Relaxed structures: HfZrO4

The amount of Ga in HfZrO4 was varied, by putting it in place of one Zr atom in cells of 48 and 24 atoms. In each cell the atoms and the lattice relaxed.

HfZrO4 (Cmmm), relaxed in PBE (Quantum ESPRESSO):
{"group": "Cmmm", "cell": {"a": 6.906, "b": 6.918, "c": 3.251}, "sites": [["Hf", "2c", 0, 0.5, 0.5], ["O", "4h", 0.1953, 0, 0.5], ["O", "4i", 0, 0.3065, 0], ["Zr", "2a", 0, 0, 0]]}

Ga substituting for Zr in HfZrO4 (Cmmm), 12.5% Ga, relaxed in PBE (Quantum ESPRESSO):
{"group": "Fmmm", "cell": {"a": 12.957, "b": 13.782, "c": 13.792}, "sites": [["Ga", "4a", 0, 0, 0], ["Hf", "16n", 0.124, 0, 0.2458], ["Hf", "16o", 0.1244, 0.2476, 0], ["O", "8i", 0, 0, 0.1485], ["O", "8i", 0, 0, 0.3449], ["O", "16j", 0.25, 0.25, 0.097], ["O", "16m", 0, 0.2483, 0.4027], ["O", "16n", 0.2484, 0, 0.3468], ["O", "16o", 0.1207, 0.097, 0], ["O", "16o", 0.1257, 0.098, 0.5], ["O", "32p", 0.1251, 0.1524, 0.249], ["Zr", "4b", 0, 0, 0.5], ["Zr", "8c", 0, 0.25, 0.25], ["Zr", "8f", 0.25, 0.25, 0.25], ["Zr", "8g", 0.2467, 0, 0]]}

Ga substituting for Zr in HfZrO4 (Cmmm), 25% Ga, relaxed in PBE (Quantum ESPRESSO):
{"group": "Immm", "cell": {"a": 6.875, "b": 6.889, "c": 12.891}, "sites": [["Ga", "2a", 0, 0, 0], ["Hf", "4j", 0, 0.5, 0.123], ["Hf", "4j", 0, 0.5, 0.3759], ["O", "4g", 0, 0.3016, 0], ["O", "4h", 0, 0.3044, 0.5], ["O", "8l", 0, 0.3059, 0.2503], ["O", "8m", 0.1947, 0, 0.1192], ["O", "8m", 0.1952, 0, 0.3733], ["Zr", "2c", 0, 0, 0.5], ["Zr", "4i", 0, 0, 0.2438]]}
